Relaxed structures: K2AuI3Br2

In K2AuI3Br2, every K atom was replaced by Rb, Ag, Cs or Tl. Each began in the structure of K2AuI3Br2, and the atoms and the lattice relaxed within its symmetry.

K2AuI3Br2 (P-1), relaxed in r2SCAN (VASP):
{"group": "P-1", "cell": {"a": 6.698, "b": 7.174, "c": 7.665, "alpha": 108.01, "beta": 113.89, "gamma": 95.33}, "sites": [["Au", "1a", 0, 0, 0], ["Br", "2i", 0.0791, 0.817, 0.2369], ["I", "1g", 0, 0.5, 0.5], ["I", "2i", 0.4327, 0.2241, 0.2145], ["K", "2i", 0.3881, 0.2237, 0.6883]]}

Rb2AuI3Br2 (P-1), relaxed in PBEsol (VASP):
{"group": "P-1", "cell": {"a": 6.854, "b": 7.28, "c": 7.65, "alpha": 104.85, "beta": 114.34, "gamma": 100.47}, "sites": [["Au", "1a", 0, 0, 0], ["Br", "2i", 0.0563, 0.8101, 0.232], ["I", "1g", 0, 0.5, 0.5], ["I", "2i", 0.443, 0.2166, 0.2135], ["Rb", "2i", 0.413, 0.2348, 0.6941]]}

Rb2AuI3Br2 (P-1), relaxed in HSE06 (VASP):
{"group": "P-1", "cell": {"a": 6.906, "b": 7.56, "c": 8.008, "alpha": 103.9, "beta": 115.42, "gamma": 99.96}, "sites": [["Au", "1a", 0, 0, 0], ["Br", "2i", 0.0611, 0.8286, 0.2336], ["I", "1g", 0, 0.5, 0.5], ["I", "2i", 0.4401, 0.2128, 0.2103], ["Rb", "2i", 0.4109, 0.2411, 0.6867]]}

Cs2AuI3Br2 (P-1), relaxed in PBEsol (VASP):
{"group": "P-1", "cell": {"a": 7.179, "b": 7.573, "c": 7.811, "alpha": 102.33, "beta": 116.12, "gamma": 104.16}, "sites": [["Au", "1a", 0, 0, 0], ["Br", "2i", 0.0442, 0.8094, 0.2253], ["Cs", "2i", 0.4352, 0.249, 0.7081], ["I", "1g", 0, 0.5, 0.5], ["I", "2i", 0.4463, 0.2077, 0.2133]]}

Cs2AuI3Br2 (P-1), relaxed in HSE06 (VASP):
{"group": "P-1", "cell": {"a": 7.236, "b": 7.855, "c": 8.111, "alpha": 65.27, "beta": 64.05, "gamma": 76.56}, "sites": [["Au", "1a", 0, 0, 0], ["Br", "2i", 0.1738, 0.8263, 0.7756], ["Cs", "2i", 0.2722, 0.2519, 0.297], ["I", "1h", 0.5, 0.5, 0.5], ["I", "2i", 0.2306, 0.7928, 0.2119]]}

Tl2AuI3Br2 (P-1), unstable to distortion according to a learned potential, relaxed in PBEsol (VASP):
{"group": "P-1", "cell": {"a": 6.705, "b": 6.954, "c": 7.392, "alpha": 111.17, "beta": 115.03, "gamma": 93.95}, "sites": [["Au", "1a", 0, 0, 0], ["Br", "2i", 0.0666, 0.8152, 0.2399], ["I", "1g", 0, 0.5, 0.5], ["I", "2i", 0.4406, 0.2141, 0.2328], ["Tl", "2i", 0.3965, 0.2479, 0.6944]]}

Tl2AuI3Br2 (P-1), unstable to distortion according to a learned potential, relaxed in HSE06 (VASP):
{"group": "P-1", "cell": {"a": 6.86, "b": 7.238, "c": 7.942, "alpha": 67.06, "beta": 64.8, "gamma": 84.69}, "sites": [["Au", "1a", 0, 0, 0], ["Br", "2i", 0.1791, 0.8314, 0.7654], ["I", "1h", 0.5, 0.5, 0.5], ["I", "2i", 0.209, 0.7932, 0.2234], ["Tl", "2i", 0.2741, 0.2514, 0.3411]]}

Ag2AuI3Br2 (P-1), held on the lattice of K2AuI3Br2, relaxed in r2SCAN (VASP):
{"group": "P-1", "cell": {"a": 6.7, "b": 7.172, "c": 7.664, "alpha": 108.02, "beta": 113.89, "gamma": 95.33}, "sites": [["Ag", "2i", 0.3804, 0.3443, 0.5256], ["Au", "1a", 0, 0, 0], ["Br", "2i", 0.194, 0.9353, 0.3191], ["I", "1g", 0, 0.5, 0.5], ["I", "2i", 0.3752, 0.2859, 0.1148]]}

Ag2AuI3Br2 (P-1), held on the lattice of K2AuI3Br2, relaxed in PBEsol (VASP):
{"group": "P-1", "cell": {"a": 6.624, "b": 7.064, "c": 7.537, "alpha": 106.98, "beta": 113.47, "gamma": 97.24}, "sites": [["Ag", "2i", 0.3672, 0.3408, 0.5127], ["Au", "1a", 0, 0, 0], ["Br", "2i", 0.1794, 0.9341, 0.3235], ["I", "1g", 0, 0.5, 0.5], ["I", "2i", 0.392, 0.2911, 0.1252]]}

Ag2AuI3Br2 (P-1), held on the lattice of K2AuI3Br2, relaxed in HSE06 (VASP):
{"group": "P-1", "cell": {"a": 6.673, "b": 7.326, "c": 7.934, "alpha": 68.53, "beta": 65.18, "gamma": 83.16}, "sites": [["Ag", "2i", 0.1482, 0.3331, 0.4962], ["Au", "1a", 0, 0, 0], ["Br", "2i", 0.1666, 0.9295, 0.691], ["I", "1h", 0.5, 0.5, 0.5], ["I", "2i", 0.2511, 0.7331, 0.1498]]}
